Relaxed structures: LuCoC2

In LuCoC2, every Co atom was replaced by Fe or Ni. Each began in the structure of LuCoC2, and the atoms and the lattice relaxed within its symmetry.

LuCoC2 (Amm2), relaxed in PBE (VASP):
{"group": "Amm2", "cell": {"a": 3.458, "b": 4.479, "c": 5.943}, "sites": [["C", "4e", 0.5, 0.1542, 0.6949], ["Co", "2b", 0.5, 0, 0.3835], ["Lu", "2a", 0, 0, 0.0017]]}

LuFeC2 (Amm2), spin-polarized, relaxed in PBE (VASP):
{"group": "Amm2", "cell": {"a": 3.479, "b": 4.525, "c": 5.908}, "sites": [["C", "4e", 0.5, 0.1553, 0.6985], ["Fe", "2b", 0.5, 0, 0.3841], ["Lu", "2a", 0, 0, 0.9939]]}
